Relaxed structures from a DFT study of Sb on Mg's site in MgO (Fm-3m)

They can include metastable forms, forms that only their symmetry keeps from distorting, and reference structures, such as a clean host or a free molecule. Many lattices were held, and may come from another functional.

A supercell with the defect (31 Mg, 32 O and 1 Sb atoms, charge +1), relaxed in r2SCAN:
64
Lattice="0 8.3859 0 -8.3859 0 0 0 0 8.3859" pbc="T T T"
O -6.176 -0.001 0
Mg -4.192 0 0
O -2.208 0 0
Sb 0.001 0 0
Mg -6.238 2.147 0
O -4.193 2.108 0
Mg -2.147 2.147 0
O 0 2.209 0
O -6.277 4.193 0
Mg -4.192 4.193 0
O -2.108 4.192 0
Mg 0 4.193 0
Mg -6.238 6.238 0
Mg -2.147 6.238 0
O 0 6.177 0
O -4.193 6.277 0
Mg -6.238 -0.001 2.148
O -4.193 0 2.109
Mg -2.147 0 2.148
O -6.298 2.087 2.087
Mg -4.193 2.104 2.104
O -2.087 2.087 2.087
Mg 0 2.147 2.148
Mg -6.282 4.193 2.104
O -4.193 4.193 2.098
Mg -2.103 4.193 2.104
O 0 4.192 2.109
Mg 0 6.238 2.148
O -6.298 6.298 2.087
Mg -4.193 6.282 2.104
O -2.087 6.298 2.088
O 0 -0.001 2.209
O -6.277 0 4.193
Mg -4.193 0 4.193
O -2.108 0 4.193
Mg 0 0 4.193
Mg -6.282 2.104 4.193
O -4.193 2.098 4.193
Mg -2.103 2.104 4.193
O 0 2.108 4.193
O -6.287 4.193 4.193
Mg -4.193 4.193 4.193
O -2.098 4.193 4.193
Mg 0 4.193 4.193
Mg -6.282 6.282 4.193
O -4.193 6.287 4.193
Mg -2.103 6.282 4.193
O 0 6.277 4.193
Mg -6.238 0 6.238
Mg -2.148 0 6.238
O 0 -0.001 6.177
Mg 0 2.147 6.238
Mg 0 6.238 6.238
O -4.193 0 6.277
O -6.298 2.087 6.299
Mg -4.193 2.103 6.282
O -2.087 2.087 6.299
Mg -6.282 4.193 6.282
O -4.193 4.193 6.288
Mg -2.103 4.192 6.282
O 0 4.192 6.277
O -6.298 6.298 6.299
Mg -4.193 6.282 6.282
O -2.087 6.298 6.298

A supercell with the defect (107 Mg, 108 O and 1 Sb atoms, charge +1), relaxed in r2SCAN:
216
Lattice="0 12.5789 0 -12.5789 0 0 0 0 12.5789" pbc="T T T"
O -10.357 0 0
Mg -8.329 0 0
O -6.289 0 0
Mg -4.25 0 0
O -2.221 0 0
Sb 0 0 0
O -8.37 2.107 0
Mg -6.289 2.111 0
O -4.208 2.107 0
Mg -10.424 2.155 0
Mg -2.155 2.155 0
O 0 2.221 0
O -10.472 4.208 0
Mg -8.37 4.208 0
O -6.289 4.199 0
Mg -4.208 4.208 0
O -2.107 4.208 0
Mg 0 4.249 0
Mg -10.467 6.289 0
O -8.379 6.289 0
Mg -6.289 6.289 0
O -4.199 6.289 0
Mg -2.111 6.289 0
O 0 6.289 0
Mg 0 8.329 0
O -10.472 8.37 0
Mg -8.371 8.371 0
O -6.289 8.38 0
Mg -4.208 8.371 0
O -2.107 8.37 0
Mg -10.424 10.423 0
Mg -2.155 10.423 0
O 0 10.357 0
O -8.371 10.472 0
Mg -6.289 10.467 0
O -4.208 10.472 0
O -8.371 0 2.107
Mg -6.289 0 2.112
O -4.208 0 2.107
O -10.49 2.089 2.089
Mg -8.372 2.104 2.104
O -6.289 2.099 2.099
Mg -4.207 2.104 2.104
O -2.089 2.089 2.089
Mg -10.475 4.207 2.104
O -8.386 4.193 2.098
Mg -6.289 4.198 2.102
O -4.193 4.193 2.098
Mg -2.104 4.207 2.104
O 0 4.208 2.107
O -10.48 6.289 2.099
Mg -8.381 6.29 2.102
O -6.289 6.289 2.099
Mg -4.198 6.289 2.102
O -2.099 6.289 2.099
Mg 0 6.289 2.112
Mg -10.475 8.372 2.104
O -8.386 8.386 2.098
Mg -6.289 8.381 2.101
O -4.193 8.386 2.098
Mg -2.104 8.372 2.104
O 0 8.37 2.107
O -10.49 10.49 2.089
Mg -8.372 10.475 2.104
O -6.289 10.48 2.099
Mg -4.207 10.475 2.104
O -2.089 10.49 2.089
Mg -10.424 0 2.155
Mg -2.155 0 2.156
O 0 0 2.222
Mg 0 2.155 2.155
Mg 0 10.423 2.155
O -10.472 0 4.208
Mg -8.371 0 4.208
O -6.289 0 4.199
Mg -4.208 0 4.208
O -2.107 0 4.209
Mg 0 0 4.25
Mg -10.475 2.104 4.207
O -8.386 2.098 4.193
Mg -6.289 2.102 4.198
O -4.193 2.098 4.193
Mg -2.104 2.104 4.207
O 0 2.107 4.208
O -10.481 4.193 4.193
Mg -8.382 4.197 4.197
O -6.289 4.194 4.194
Mg -4.196 4.197 4.197
O -2.098 4.193 4.193
Mg 0 4.208 4.208
Mg -10.477 6.29 4.198
O -8.385 6.289 4.194
Mg -6.289 6.29 4.196
O -4.194 6.289 4.194
Mg -2.102 6.289 4.198
O 0 6.289 4.199
O -10.481 8.386 4.193
Mg -8.382 8.382 4.196
O -6.289 8.385 4.194
Mg -4.197 8.382 4.196
O -2.098 8.386 4.193
Mg 0 8.371 4.208
Mg -10.475 10.475 4.207
O -8.386 10.481 4.193
Mg -6.289 10.477 4.198
O -4.193 10.481 4.193
Mg -2.104 10.475 4.207
O 0 10.472 4.208
Mg -10.467 0 6.289
O -8.38 0 6.289
Mg -6.289 0 6.289
O -4.199 0 6.289
Mg -2.111 0 6.289
O 0 0 6.289
O -10.48 2.099 6.29
Mg -8.381 2.102 6.29
O -6.289 2.098 6.29
Mg -4.198 2.102 6.29
O -2.099 2.099 6.29
Mg 0 2.112 6.29
Mg -10.477 4.198 6.29
O -8.385 4.194 6.29
Mg -6.289 4.196 6.29
O -4.194 4.194 6.29
Mg -2.101 4.198 6.29
O 0 4.199 6.29
O -10.48 6.289 6.289
Mg -8.383 6.289 6.289
O -6.289 6.289 6.289
Mg -4.196 6.289 6.289
O -2.098 6.289 6.289
Mg 0 6.289 6.289
Mg -10.477 8.381 6.289
O -8.385 8.385 6.289
Mg -6.289 8.383 6.289
O -4.194 8.385 6.289
Mg -2.102 8.381 6.289
O 0 8.379 6.289
O -10.48 10.48 6.289
Mg -8.381 10.477 6.289
O -6.289 10.48 6.289
Mg -4.198 10.477 6.289
O -2.099 10.48 6.289
Mg 0 10.467 6.289
Mg 0 0 8.329
O -10.472 0 8.371
Mg -8.371 0 8.371
O -6.289 0 8.38
Mg -4.208 0 8.371
O -2.107 0 8.37
Mg -10.474 2.104 8.372
O -8.386 2.098 8.386
Mg -6.289 2.101 8.381
O -4.193 2.097 8.386
Mg -2.104 2.104 8.372
O 0 2.107 8.371
O -10.481 4.193 8.386
Mg -8.382 4.196 8.382
O -6.289 4.194 8.385
Mg -4.196 4.196 8.382
O -2.098 4.193 8.386
Mg 0 4.208 8.371
Mg -10.477 6.289 8.381
O -8.385 6.289 8.385
Mg -6.289 6.289 8.383
O -4.194 6.289 8.385
Mg -2.102 6.289 8.381
O 0 6.289 8.38
O -10.481 8.386 8.386
Mg -8.382 8.382 8.382
O -6.289 8.385 8.385
Mg -4.197 8.382 8.382
O -2.098 8.386 8.386
Mg 0 8.37 8.371
Mg -10.475 10.475 8.372
O -8.386 10.481 8.386
Mg -6.289 10.477 8.381
O -4.193 10.481 8.386
Mg -2.104 10.474 8.372
O 0 10.472 8.37
Mg -10.424 0 10.424
Mg -2.155 0 10.423
O 0 0 10.358
Mg 0 2.155 10.424
Mg 0 10.423 10.423
O -8.37 0 10.472
Mg -6.289 0 10.467
O -4.208 0 10.472
O -10.49 2.089 10.49
Mg -8.372 2.104 10.475
O -6.289 2.098 10.48
Mg -4.207 2.104 10.475
O -2.089 2.089 10.49
Mg -10.474 4.207 10.475
O -8.386 4.193 10.481
Mg -6.289 4.198 10.477
O -4.193 4.193 10.481
Mg -2.104 4.207 10.475
O 0 4.208 10.472
O -10.48 6.289 10.48
Mg -8.381 6.289 10.477
O -6.289 6.289 10.48
Mg -4.198 6.289 10.477
O -2.099 6.289 10.48
Mg 0 6.289 10.467
Mg -10.475 8.372 10.475
O -8.386 8.386 10.481
Mg -6.289 8.381 10.477
O -4.193 8.386 10.481
Mg -2.104 8.372 10.474
O 0 8.37 10.472
O -10.49 10.49 10.49
Mg -8.372 10.475 10.475
O -6.289 10.48 10.48
Mg -4.207 10.474 10.474
O -2.089 10.49 10.49

A supercell with the defect (31 Mg, 32 O and 1 Sb atoms, charge +1), relaxed in HSE06 with r2SCAN's correction to the forces for the k-mesh:
64
Lattice="0 8.3936 0 -8.3936 0 0 0 0 8.3936" pbc="T T T"
O -6.189 -0.001 0
Mg -4.196 0 0
O -2.203 0 0
Sb 0.001 0 0
O -4.197 2.11 0
Mg -6.243 2.15 0
Mg -2.15 2.15 0
O 0 2.204 0
O -6.283 4.196 0
Mg -4.196 4.196 0
O -2.11 4.196 0
Mg 0 4.197 0
Mg -6.243 6.243 0
Mg -2.15 6.243 0
O 0 6.19 0
O -4.196 6.283 0
O -4.196 0 2.11
O -6.303 2.089 2.09
Mg -4.196 2.106 2.106
O -2.089 2.089 2.09
Mg -6.287 4.196 2.106
O -4.196 4.196 2.1
Mg -2.106 4.196 2.106
O 0 4.196 2.11
O -6.303 6.303 2.09
Mg -4.196 6.287 2.106
O -2.089 6.303 2.09
Mg -6.243 -0.001 2.151
Mg -2.15 0 2.151
O 0 0 2.204
Mg 0 2.15 2.151
Mg 0 6.243 2.151
O -6.283 0 4.197
Mg -4.196 0 4.197
O -2.11 0 4.197
Mg 0 0 4.197
Mg -6.287 2.106 4.197
O -4.196 2.1 4.197
Mg -2.106 2.106 4.197
O 0 2.11 4.197
O -6.293 4.196 4.197
Mg -4.196 4.196 4.197
O -2.1 4.196 4.197
Mg 0 4.196 4.197
Mg -6.287 6.287 4.197
O -4.196 6.293 4.197
Mg -2.106 6.287 4.197
O 0 6.283 4.197
Mg -6.243 -0.001 6.243
Mg -2.15 -0.001 6.243
O 0 -0.001 6.19
Mg 0 2.15 6.243
Mg 0 6.243 6.243
O -4.197 0 6.283
O -6.304 2.089 6.304
Mg -4.196 2.106 6.288
O -2.089 2.089 6.304
Mg -6.287 4.196 6.288
O -4.196 4.196 6.293
Mg -2.106 4.196 6.288
O 0 4.196 6.283
O -6.303 6.303 6.304
Mg -4.196 6.287 6.288
O -2.09 6.303 6.304

A supercell with the defect (31 Mg, 32 O and 1 Sb atoms, charge +1), relaxed in PBEsol with r2SCAN's correction to the forces for the k-mesh:
64
Lattice="0 8.4158 0 -8.4158 0 0 0 0 8.4158" pbc="T T T"
O -6.202 -0.001 0
Mg -4.208 0 0
O -2.213 0 0
Sb 0.001 0 0
O -4.208 2.115 0
Mg -6.261 2.155 0
Mg -2.155 2.154 0
O 0 2.213 0
O -6.3 4.208 0
Mg -4.208 4.208 0
O -2.115 4.207 0
Mg 0 4.208 0
O 0 6.202 0
Mg -6.261 6.26 0
O -4.208 6.3 0
Mg -2.155 6.261 0
O -4.208 0 2.115
O -6.321 2.094 2.095
Mg -4.208 2.111 2.111
O -2.095 2.094 2.095
Mg -6.304 4.207 2.111
O -4.207 4.207 2.105
Mg -2.111 4.207 2.111
O 0 4.207 2.115
O -6.321 6.32 2.095
Mg -4.208 6.304 2.111
O -2.094 6.32 2.095
Mg -6.261 -0.001 2.155
Mg -2.155 0 2.155
O 0 0 2.213
Mg 0 2.154 2.155
Mg 0 6.261 2.155
O -6.3 0 4.208
Mg -4.208 0 4.208
O -2.115 0 4.208
Mg 0 0 4.208
Mg -6.304 2.111 4.208
O -4.208 2.105 4.208
Mg -2.111 2.111 4.208
O 0 2.115 4.208
O -6.31 4.207 4.208
Mg -4.207 4.207 4.208
O -2.105 4.207 4.208
Mg 0 4.207 4.208
Mg -6.304 6.304 4.208
O -4.207 6.31 4.208
Mg -2.111 6.304 4.208
O 0 6.3 4.208
O 0 -0.001 6.202
Mg -6.261 -0.001 6.261
O -4.208 0 6.301
Mg -2.155 -0.001 6.261
O -6.321 2.094 6.321
Mg -4.208 2.111 6.305
O -2.094 2.094 6.321
Mg 0 2.155 6.261
Mg -6.304 4.207 6.305
O -4.208 4.207 6.31
Mg -2.111 4.207 6.305
O 0 4.208 6.301
O -6.321 6.32 6.321
Mg -4.208 6.304 6.305
O -2.095 6.32 6.321
Mg 0 6.26 6.261
